Relaxed structures: K3Na3Bi2

In K3Na3Bi2, one K atom in 12 (next to 4 Bi, 1 K and 6 Na) was replaced by Rb or Cs. All runs used one cell of 32 atoms, in which the atoms and the lattice relaxed.

K3Na3Bi2 (P3m1), relaxed in PBEsol (our DFT code):
{"group": "P3m1", "cell": {"a": 5.627, "c": 10.757}, "sites": [["Bi", "1a", 0, 0, 0.6781], ["Bi", "1b", "1/3", "2/3", 0.1613], ["K", "1a", 0, 0, 0.0011], ["K", "1a", 0, 0, 0.3335], ["K", "1b", "1/3", "2/3", 0.513], ["Na", "1b", "1/3", "2/3", 0.842], ["Na", "1c", "2/3", "1/3", 0.1588], ["Na", "1c", "2/3", "1/3", 0.7009]]}

K3Na3Bi2 (P3m1), relaxed in r2SCAN (our DFT code):
{"group": "P3m1", "cell": {"a": 5.655, "c": 10.817}, "sites": [["Bi", "1a", 0, 0, 0.6791], ["Bi", "1b", "1/3", "2/3", 0.1614], ["K", "1a", 0, 0, 0.0026], ["K", "1a", 0, 0, 0.3332], ["K", "1b", "1/3", "2/3", 0.5134], ["Na", "1b", "1/3", "2/3", 0.841], ["Na", "1c", "2/3", "1/3", 0.159], ["Na", "1c", "2/3", "1/3", 0.6989]]}

K3Na3Bi2 (P3m1), relaxed in SOGGA11 (VASP):
{"group": "P3m1", "cell": {"a": 5.848, "c": 11.407}, "sites": [["Bi", "1a", 0, 0, 0.3155], ["Bi", "1b", "1/3", "2/3", 0.8414], ["K", "1a", 0, 0, 0.6645], ["K", "1a", 0, 0, 0.9996], ["K", "1b", "1/3", "2/3", 0.487], ["Na", "1b", "1/3", "2/3", 0.1615], ["Na", "1c", "2/3", "1/3", 0.2966], ["Na", "1c", "2/3", "1/3", 0.8451]]}

K3Na3Bi2 (P3m1), relaxed in r2SCAN+D4 (our DFT code):
{"group": "P3m1", "cell": {"a": 5.639, "c": 10.777}, "sites": [["Bi", "1a", 0, 0, 0.3209], ["Bi", "1b", "1/3", "2/3", 0.8385], ["K", "1a", 0, 0, 0.6665], ["K", "1a", 0, 0, 0.9972], ["K", "1b", "1/3", "2/3", 0.487], ["Na", "1b", "1/3", "2/3", 0.159], ["Na", "1c", "2/3", "1/3", 0.3011], ["Na", "1c", "2/3", "1/3", 0.841]]}

K3Na3Bi2 (P3m1), relaxed in LDA (CP2K):
{"group": "P3m1", "cell": {"a": 5.522, "c": 10.493}, "sites": [["Bi", "1a", 0, 0, 0.3229], ["Bi", "1b", "1/3", "2/3", 0.8379], ["K", "1a", 0, 0, 0.6664], ["K", "1a", 0, 0, 0.998], ["K", "1b", "1/3", "2/3", 0.4872], ["Na", "1b", "1/3", "2/3", 0.1563], ["Na", "1c", "2/3", "1/3", 0.3002], ["Na", "1c", "2/3", "1/3", 0.8424]]}

Rb substituting for K (next to 4 Bi, 1 K and 6 Na) in K3Na3Bi2 (P3m1), 1 in 12, relaxed in HSE06 (our DFT code):
{"group": "P3m1", "cell": {"a": 11.346, "c": 10.905}, "sites": [["Bi", "1a", 0, 0, 0.3321], ["Bi", "1c", "2/3", "1/3", 0.8362], ["Bi", "3d", 0.0004, 0.5002, 0.319], ["Bi", "3d", 0.1679, 0.3358, 0.8379], ["K", "1a", 0, 0, 0.6708], ["K", "1c", "2/3", "1/3", 0.484], ["K", "3d", 0.0013, 0.5007, 0.6656], ["K", "3d", 0.166, 0.332, 0.4869], ["K", "3d", 0.5006, 0.0013, 0.9961], ["Na", "1b", "1/3", "2/3", 0.3055], ["Na", "1b", "1/3", "2/3", 0.8402], ["Na", "1c", "2/3", "1/3", 0.158], ["Na", "3d", 0.172, 0.3439, 0.1604], ["Na", "3d", 0.3314, 0.1657, 0.301], ["Na", "3d", 0.3339, 0.167, 0.8379], ["Rb", "1a", 0, 0, 0.004]]}

Rb substituting for K (next to 4 Bi, 1 K and 6 Na) in K3Na3Bi2 (P3m1), 1 in 12, relaxed in PBEsol (our DFT code):
{"group": "P3m1", "cell": {"a": 11.274, "c": 10.805}, "sites": [["Bi", "1a", 0, 0, 0.6681], ["Bi", "1c", "2/3", "1/3", 0.1637], ["Bi", "3d", 0.0003, 0.5001, 0.6799], ["Bi", "3d", 0.1678, 0.3356, 0.1623], ["K", "1a", 0, 0, 0.3302], ["K", "1c", "2/3", "1/3", 0.5145], ["K", "3d", 0.0009, 0.5004, 0.335], ["K", "3d", 0.1662, 0.3323, 0.5119], ["K", "3d", 0.5005, 0.001, 0.003], ["Na", "1b", "1/3", "2/3", 0.1606], ["Na", "1b", "1/3", "2/3", 0.6956], ["Na", "1c", "2/3", "1/3", 0.8427], ["Na", "3d", 0.1712, 0.3424, 0.8404], ["Na", "3d", 0.332, 0.166, 0.6995], ["Na", "3d", 0.3341, 0.167, 0.1624], ["Rb", "1a", 0, 0, 0.9964]]}

Rb substituting for K (next to 4 Bi, 1 K and 6 Na) in K3Na3Bi2 (P3m1), 1 in 12, relaxed in r2SCAN (our DFT code):
{"group": "P3m1", "cell": {"a": 11.33, "c": 10.869}, "sites": [["Bi", "1a", 0, 0, 0.332], ["Bi", "1c", "2/3", "1/3", 0.8358], ["Bi", "3d", 0.0004, 0.5002, 0.3189], ["Bi", "3d", 0.168, 0.336, 0.8373], ["K", "1a", 0, 0, 0.6707], ["K", "1c", "2/3", "1/3", 0.4849], ["K", "3d", 0.0012, 0.5006, 0.6652], ["K", "3d", 0.1661, 0.3322, 0.4878], ["K", "3d", 0.5005, 0.0011, 0.9952], ["Na", "1b", "1/3", "2/3", 0.3066], ["Na", "1b", "1/3", "2/3", 0.8392], ["Na", "1c", "2/3", "1/3", 0.1582], ["Na", "3d", 0.1716, 0.3433, 0.1606], ["Na", "3d", 0.3317, 0.1658, 0.3025], ["Na", "3d", 0.334, 0.167, 0.8374], ["Rb", "1a", 0, 0, 0.0028]]}

Rb substituting for K (next to 4 Bi, 1 K and 6 Na) in K3Na3Bi2 (P3m1), 1 in 12, relaxed in r2SCAN+D4 (our DFT code):
{"group": "P3m1", "cell": {"a": 11.301, "c": 10.827}, "sites": [["Bi", "1a", 0, 0, 0.3319], ["Bi", "1c", "2/3", "1/3", 0.8359], ["Bi", "3d", 0.0004, 0.5002, 0.319], ["Bi", "3d", 0.168, 0.336, 0.8372], ["K", "1a", 0, 0, 0.6705], ["K", "1c", "2/3", "1/3", 0.4853], ["K", "3d", 0.0011, 0.5005, 0.665], ["K", "3d", 0.1661, 0.3323, 0.4882], ["K", "3d", 0.5005, 0.001, 0.9951], ["Na", "1b", "1/3", "2/3", 0.3063], ["Na", "1b", "1/3", "2/3", 0.8394], ["Na", "1c", "2/3", "1/3", 0.1581], ["Na", "3d", 0.1714, 0.3429, 0.1607], ["Na", "3d", 0.3317, 0.1659, 0.3025], ["Na", "3d", 0.334, 0.167, 0.8374], ["Rb", "1a", 0, 0, 0.0024]]}

Rb substituting for K (next to 4 Bi, 1 K and 6 Na) in K3Na3Bi2 (P3m1), 1 in 12, relaxed in revPBE0+SOC (our DFT code):
{"group": "P3m1", "cell": {"a": 11.487, "c": 11.108}, "sites": [["Bi", "1a", 0, 0, 0.3323], ["Bi", "1c", "2/3", "1/3", 0.8363], ["Bi", "3d", 0.0005, 0.5002, 0.3189], ["Bi", "3d", 0.1679, 0.3357, 0.8382], ["K", "1a", 0, 0, 0.6709], ["K", "1c", "2/3", "1/3", 0.4836], ["K", "3d", 0.0018, 0.5009, 0.6658], ["K", "3d", 0.1657, 0.3314, 0.4862], ["K", "3d", 0.5009, 0.0018, 0.9976], ["Na", "1b", "1/3", "2/3", 0.3051], ["Na", "1b", "1/3", "2/3", 0.8417], ["Na", "1c", "2/3", "1/3", 0.1576], ["Na", "3d", 0.1726, 0.3452, 0.1595], ["Na", "3d", 0.3313, 0.1656, 0.2994], ["Na", "3d", 0.3339, 0.167, 0.8382], ["Rb", "1a", 0, 0, 0.0061]]}

Cs substituting for K (next to 4 Bi, 1 K and 6 Na) in K3Na3Bi2 (P3m1), 1 in 12, relaxed in HSE06 (our DFT code):
{"group": "P3m1", "cell": {"a": 11.37, "c": 10.979}, "sites": [["Bi", "1a", 0, 0, 0.346], ["Bi", "1c", "2/3", "1/3", 0.8325], ["Bi", "3d", 0.0008, 0.5004, 0.3163], ["Bi", "3d", 0.1693, 0.3386, 0.8364], ["Cs", "1a", 0, 0, 0.0113], ["K", "1a", 0, 0, 0.6762], ["K", "1c", "2/3", "1/3", 0.4821], ["K", "3d", 0.0028, 0.5014, 0.6637], ["K", "3d", 0.1652, 0.3304, 0.4884], ["K", "3d", 0.5016, 0.0032, 0.9932], ["Na", "1b", "1/3", "2/3", 0.3143], ["Na", "1b", "1/3", "2/3", 0.8378], ["Na", "1c", "2/3", "1/3", 0.1579], ["Na", "3d", 0.179, 0.3579, 0.1611], ["Na", "3d", 0.3287, 0.1644, 0.3033], ["Na", "3d", 0.3343, 0.1672, 0.8334]]}

Cs substituting for K (next to 4 Bi, 1 K and 6 Na) in K3Na3Bi2 (P3m1), 1 in 12, relaxed in PBEsol (our DFT code):
{"group": "P3m1", "cell": {"a": 11.294, "c": 10.869}, "sites": [["Bi", "1a", 0, 0, 0.655], ["Bi", "1c", "2/3", "1/3", 0.1671], ["Bi", "3d", 0.0006, 0.5003, 0.6825], ["Bi", "3d", 0.1691, 0.3382, 0.1635], ["Cs", "1a", 0, 0, 0.9898], ["K", "1a", 0, 0, 0.3244], ["K", "1c", "2/3", "1/3", 0.5164], ["K", "3d", 0.0023, 0.5012, 0.337], ["K", "3d", 0.1651, 0.3302, 0.5104], ["K", "3d", 0.5017, 0.0033, 0.0059], ["Na", "1b", "1/3", "2/3", 0.1622], ["Na", "1b", "1/3", "2/3", 0.6855], ["Na", "1c", "2/3", "1/3", 0.8429], ["Na", "3d", 0.1781, 0.3561, 0.8396], ["Na", "3d", 0.3298, 0.1649, 0.6981], ["Na", "3d", 0.3347, 0.1673, 0.1669]]}

Cs substituting for K (next to 4 Bi, 1 K and 6 Na) in K3Na3Bi2 (P3m1), 1 in 12, relaxed in r2SCAN (our DFT code):
{"group": "P3m1", "cell": {"a": 11.357, "c": 10.944}, "sites": [["Bi", "1a", 0, 0, 0.6535], ["Bi", "1c", "2/3", "1/3", 0.1677], ["Bi", "3d", 0.0008, 0.5004, 0.6837], ["Bi", "3d", 0.1695, 0.339, 0.1644], ["Cs", "1a", 0, 0, 0.9899], ["K", "1a", 0, 0, 0.3232], ["K", "1c", "2/3", "1/3", 0.5173], ["K", "3d", 0.0025, 0.5012, 0.3368], ["K", "3d", 0.1654, 0.3308, 0.5108], ["K", "3d", 0.5014, 0.0028, 0.0077], ["Na", "1b", "1/3", "2/3", 0.1632], ["Na", "1b", "1/3", "2/3", 0.6853], ["Na", "1c", "2/3", "1/3", 0.8423], ["Na", "3d", 0.1783, 0.3567, 0.8387], ["Na", "3d", 0.3292, 0.1646, 0.6953], ["Na", "3d", 0.3344, 0.1672, 0.1669]]}

Cs substituting for K (next to 4 Bi, 1 K and 6 Na) in K3Na3Bi2 (P3m1), 1 in 12, relaxed in r2SCAN+D4 (our DFT code):
{"group": "P3m1", "cell": {"a": 11.326, "c": 10.901}, "sites": [["Bi", "1a", 0, 0, 0.3464], ["Bi", "1c", "2/3", "1/3", 0.8323], ["Bi", "3d", 0.0008, 0.5004, 0.3164], ["Bi", "3d", 0.1695, 0.3391, 0.8356], ["Cs", "1a", 0, 0, 0.01], ["K", "1a", 0, 0, 0.6767], ["K", "1c", "2/3", "1/3", 0.4832], ["K", "3d", 0.0024, 0.5012, 0.6629], ["K", "3d", 0.1655, 0.331, 0.4896], ["K", "3d", 0.5014, 0.0028, 0.9923], ["Na", "1b", "1/3", "2/3", 0.3145], ["Na", "1b", "1/3", "2/3", 0.8369], ["Na", "1c", "2/3", "1/3", 0.1577], ["Na", "3d", 0.1781, 0.3562, 0.1612], ["Na", "3d", 0.3292, 0.1646, 0.3048], ["Na", "3d", 0.3344, 0.1672, 0.8331]]}

Cs substituting for K (next to 4 Bi, 1 K and 6 Na) in K3Na3Bi2 (P3m1), 1 in 12, relaxed in revPBE0+SOC (our DFT code):
{"group": "P3m1", "cell": {"a": 11.512, "c": 11.183}, "sites": [["Bi", "1a", 0, 0, 0.6539], ["Bi", "1c", "2/3", "1/3", 0.1673], ["Bi", "3d", 0.001, 0.5005, 0.6837], ["Bi", "3d", 0.1692, 0.3385, 0.1635], ["Cs", "1a", 0, 0, 0.9866], ["K", "1a", 0, 0, 0.3241], ["K", "1c", "2/3", "1/3", 0.5178], ["K", "3d", 0.0037, 0.5019, 0.3361], ["K", "3d", 0.1646, 0.3292, 0.5124], ["K", "3d", 0.5022, 0.0043, 0.0055], ["Na", "1b", "1/3", "2/3", 0.1603], ["Na", "1b", "1/3", "2/3", 0.6847], ["Na", "1c", "2/3", "1/3", 0.8415], ["Na", "3d", 0.1802, 0.3603, 0.8399], ["Na", "3d", 0.3284, 0.1642, 0.6985], ["Na", "3d", 0.3344, 0.1672, 0.1666]]}
